Relaxed structures from a DFT study of interstitial C in CdS (P63mc)

They can include metastable forms and reference structures, such as a clean host or a free molecule. Learned potentials proposed many of the starting structures, and made any amorphous part.

A periodic cell (CCd24S24, charge -2), relaxed in DD-RSH-CAM:
49
Lattice="8.2872 0 -6.7361 -4.1436 7.1769 -6.7361 4.1436 7.1769 6.7361" pbc="T T T"
Cd 6.115 8.395 -10.157
Cd 4.011 4.869 -10.01
S -0.478 8.045 -7.698
S 6.355 8.289 -7.598
S 3.847 4.902 -7.489
S 2.527 8.536 -7.525
Cd 6.059 5.899 -6.778
Cd 1.524 6.292 -6.775
Cd 4.139 2.511 -6.699
Cd 4.519 9.728 -6.666
Cd 0.54 9.931 -6.59
S 3.905 2.389 -4.194
S 8.181 2.4 -4.229
S -2.212 5.986 -4.203
S 6.119 5.972 -4.211
S 1.919 6.051 -4.225
S 8.207 9.629 -4.155
S 4.146 9.66 -4.156
S -0.043 9.655 -4.136
S 6.084 13.265 -4.123
Cd 3.989 4.775 -3.456
Cd 8.217 4.758 -3.393
Cd 2.042 8.429 -3.401
Cd 6.16 8.357 -3.369
Cd -0.125 4.826 -3.344
Cd 10.269 8.43 -3.28
Cd 4.015 12.078 -3.264
Cd 5.977 1.323 -3.217
C 1.871 0.802 -1
S 4.073 4.948 -0.897
S 2.074 8.304 -0.86
S 6.249 8.399 -0.851
S -0.112 4.677 -0.803
S 8.257 4.878 -0.844
S 10.389 8.517 -0.77
S -0.344 11.828 -0.788
S 3.857 11.836 -0.786
Cd 0.47 2.166 -0.052
Cd 1.674 13.194 -0.087
Cd 1.907 5.933 0.001
Cd 6.171 6.037 -0.016
Cd 4.147 9.497 -0.029
Cd 10.233 6.171 0.075
Cd 0.08 9.504 0.058
S 1.97 6.045 2.545
S 6.085 5.956 2.481
S 3.984 9.624 2.482
Cd 4.04 4.852 3.447
Cd 5.837 8.312 3.595

A periodic cell (CCd24S24), relaxed in DD-RSH-CAM:
49
Lattice="8.2872 0 -6.7361 -4.1436 7.1769 -6.7361 4.1436 7.1769 6.7361" pbc="T T T"
S 1.603 6.292 -9.9
S 4.28 4.761 -7.694
S 6.262 8.395 -7.581
S 2.13 8.562 -7.494
Cd 2.144 5.988 -7.142
Cd 6.296 5.982 -6.81
Cd -2.088 6.007 -6.722
Cd 4.256 9.674 -6.741
Cd 6.277 13.172 -6.528
S 2.118 6.026 -4.496
C 6.725 12.921 -4.384
S 8.36 2.443 -4.259
S 4.118 2.513 -4.297
S 6.287 6.003 -4.262
S 8.417 9.488 -4.273
S -1.907 6.039 -4.216
S 0.035 9.612 -4.207
S 4.225 9.579 -4.214
Cd 0.16 4.795 -3.494
Cd 4.129 4.925 -3.505
Cd 2.111 8.329 -3.516
Cd 8.491 11.902 -3.528
Cd 2.161 1.19 -3.394
Cd 8.363 4.842 -3.396
Cd -2.023 8.397 -3.367
Cd 6.324 8.393 -3.407
Cd 6.212 1.75 -3.232
Cd 3.694 11.776 -3.209
S 4.179 4.81 -0.962
S 2.118 8.346 -0.968
S 2.125 1.203 -0.867
S 0.074 4.79 -0.942
S 8.387 4.861 -0.861
S 6.265 8.378 -0.878
S 10.422 8.328 -0.821
S 0.024 11.966 -0.848
S 4.072 11.877 -0.745
Cd 0.037 2.419 -0.087
Cd 2.121 5.984 -0.083
Cd 6.255 5.968 -0.109
Cd 0.089 9.56 -0.072
Cd 8.352 9.581 -0.103
Cd 4.13 2.469 0.007
Cd 4.161 9.471 0.004
S 2.106 6.003 2.44
S 6.124 6.007 2.438
S 4.214 9.546 2.529
Cd 4.094 4.808 3.378
Cd 2.171 8.339 3.389

A periodic cell (CCd24S24, charge +2), relaxed in HSE06:
49
Lattice="8.2872 0 -6.7361 -4.1436 7.1769 -6.7361 4.1436 7.1769 6.7361" pbc="T T T"
Cd 4.152 4.829 -10.036
Cd 1.504 8.146 -9.829
S 4.15 4.838 -7.535
S 2.055 8.421 -7.47
S 6.22 8.426 -7.476
Cd 4.135 2.451 -6.756
Cd 2.087 6.002 -6.691
Cd 6.177 6.022 -6.662
Cd 8.313 9.634 -6.681
Cd 4.142 9.66 -6.738
S 8.291 1.449 -4.825
S 4.116 2.506 -4.215
S 6.222 6.031 -4.152
S -2.104 6.051 -4.241
S 2.1 6.068 -4.178
S 4.202 9.599 -4.218
S 8.27 9.649 -4.167
S 0.083 9.67 -4.175
S 6.224 13.19 -4.188
C 8.28 2.773 -4.099
Cd 0.019 4.895 -3.48
Cd 10.266 8.363 -3.406
Cd 4.145 4.881 -3.298
Cd 8.291 4.921 -3.296
Cd 6.236 8.417 -3.316
Cd 2.166 8.453 -3.343
Cd 4.152 11.934 -3.34
Cd -1.486 8.15 -3.089
Cd -0.005 2.543 -0.994
S 2.105 1.245 -0.867
S -0.016 4.984 -0.911
S 4.148 4.842 -0.787
S 8.276 4.856 -0.8
S 2.076 8.449 -0.803
S 6.2 8.428 -0.783
S 10.336 8.404 -0.836
S -0.009 12.009 -0.789
S 4.163 12.004 -0.805
Cd 2.083 13.188 -0.06
Cd 4.122 2.48 0.042
Cd 6.205 6.044 0.035
Cd 10.353 6.007 -0.001
Cd 2.098 6.055 0.003
Cd 4.137 9.62 0.053
S 2.08 5.989 2.532
S 6.25 6.008 2.569
S 4.106 9.617 2.641
Cd 6.23 8.398 3.289
Cd 4.163 4.878 3.43

A periodic cell (CCd24S24, charge +2), relaxed in DD-RSH-CAM:
49
Lattice="8.2872 0 -6.7361 -4.1436 7.1769 -6.7361 4.1436 7.1769 6.7361" pbc="T T T"
Cd 4.153 4.826 -10.04
Cd 1.523 8.155 -9.836
S 4.15 4.837 -7.538
S 2.056 8.423 -7.471
S 6.217 8.429 -7.477
Cd 4.137 2.451 -6.758
Cd 2.09 6.005 -6.692
Cd 6.176 6.024 -6.665
Cd 8.31 9.633 -6.681
Cd 4.141 9.656 -6.732
S 8.291 1.438 -4.836
S 4.12 2.509 -4.217
S 6.22 6.029 -4.154
S -2.11 6.053 -4.246
S 2.099 6.072 -4.178
S 4.203 9.598 -4.213
S 8.268 9.645 -4.166
S 0.08 9.67 -4.175
S 6.227 13.191 -4.189
C 8.28 2.76 -4.113
Cd 0.014 4.904 -3.486
Cd 10.262 8.356 -3.405
Cd 4.141 4.882 -3.298
Cd 8.291 4.933 -3.293
Cd 6.233 8.414 -3.312
Cd 2.164 8.456 -3.341
Cd 4.158 11.933 -3.337
Cd -1.505 8.159 -3.096
Cd -0.005 2.544 -1.015
S 2.105 1.244 -0.868
S -0.018 4.988 -0.916
S 4.149 4.842 -0.787
S 8.275 4.851 -0.8
S 6.198 8.427 -0.778
S 10.337 8.401 -0.833
S 2.077 8.452 -0.799
S -0.009 12.008 -0.788
S 4.166 12.001 -0.8
Cd 2.084 13.188 -0.065
Cd 4.122 2.479 0.041
Cd 6.206 6.042 0.036
Cd 10.351 6.005 -0.002
Cd 2.096 6.055 -0.002
Cd 4.138 9.62 0.065
S 2.083 5.984 2.528
S 6.255 6.006 2.572
S 4.107 9.617 2.658
Cd 6.239 8.397 3.288
Cd 4.166 4.876 3.429
